Computed properties of Cs2PdTeO6 (P-3m1)

The starting structure is a calculated one from the Alexandria database (agm004964154).

r2SCAN: meta-GGA DFT (VASP), gave the structure
HSE06: hybrid DFT (VASP), relaxed for itself
PBEsol: plane-wave DFT (VASP), relaxed for itself
PET-OMAD-S: machine-learned potential, relaxed for itself

Computing times, on virtual CPUs of a shared Intel Xeon server
Method | k-points | One run
r2SCAN (VASP) | 5×5×5 | not given
PBEsol (VASP) | 5×5×5 | not given
revTPSS (VASP) | 5×5×5 | not given
r2SCAN-L (VASP) | 5×5×5 | not given
B3LYP (VASP) | 3×3×3 | not given
HSE06 (VASP) | 3×3×3 | not given
PET-OMAD-S | n/a | under 1 s on 1 CPU
PBEsol+DMFT (w2dynamics) | 6×6×6 | 11 min on 8 CPUs
One run is the wall time to compute the 10-atom cell from scratch, at fixed geometry with those k-points, plus any analysis of its bands, orbitals and charges, which differs between methods. Semilocal runs correct the energies, forces and stresses of B3LYP (VASP) and HSE06 (VASP) for a coarse k-mesh, and a single run's time leaves them out. DMFT's k-points and times are for primitive cells, which can have fewer atoms, and one run covers its bands and all the iterations of its loop.

Spin-orbit coupling is left out of the properties listed below, though the crystal holds Te. The HSE06 k-mesh is coarse, which can put its gap about 0.05 eV off.

Trigonal, P-3m1 (No. 164), with a = 6.440 Å, c = 5.350 Å
O 6i (0.2644, 0.1322, 0.262)
Pd 1a (0, 0, 0)
Te 1b (0, 0, 1/2)
Cs 2d (1/3, 2/3, 0.201)

At 0 K, PBEsol finds no imaginary vibration at the zone centre.

Property | Method and value
Band gap (eV) | r2SCAN gives 2.42, HSE06 gives 3.86, PBEsol gives 2.16
Formation energy (eV/atom) | r2SCAN gives −1.298, HSE06 gives −1.132, PBEsol gives −1.235
Volume per atom (Å³) | r2SCAN gives 19.22, HSE06 gives 19.56, PBEsol gives 18.93, PET-OMAD-S gives 19.20
Bulk modulus (GPa) | r2SCAN gives 37, PBEsol gives 35, PET-OMAD-S gives 32
Harmonic-mean electron mass (m_e) | r2SCAN gives 4.329, PBEsol gives 4.329
Long-wavelength refractive index | PBEsol gives 1.95
Shear modulus (GPa) | r2SCAN gives 15, PBEsol gives 13, PET-OMAD-S gives 11
Highest TO phonon at Γ (cm⁻¹) | PBEsol gives 675, PET-OMAD-S gives 679

In r2SCAN the gap is indirect; the valence edge is mainly O p; the conduction edge is mainly Pd d and O p. Dynamical mean-field theory (PBEsol+DMFT in w2dynamics; U = 5.2 eV and J = 0.7 eV on Pd d; a static U of 8 eV on O p and 2 eV on Te p) describes the paramagnet at 600 K. Such results depend on U and J, and a gap is typically 0.6 eV off. The paramagnet is an insulator, whose states are 29% Pd d just below the gap and 46% just above. It has a gap of about 3.0 eV and no large unscreened d moment.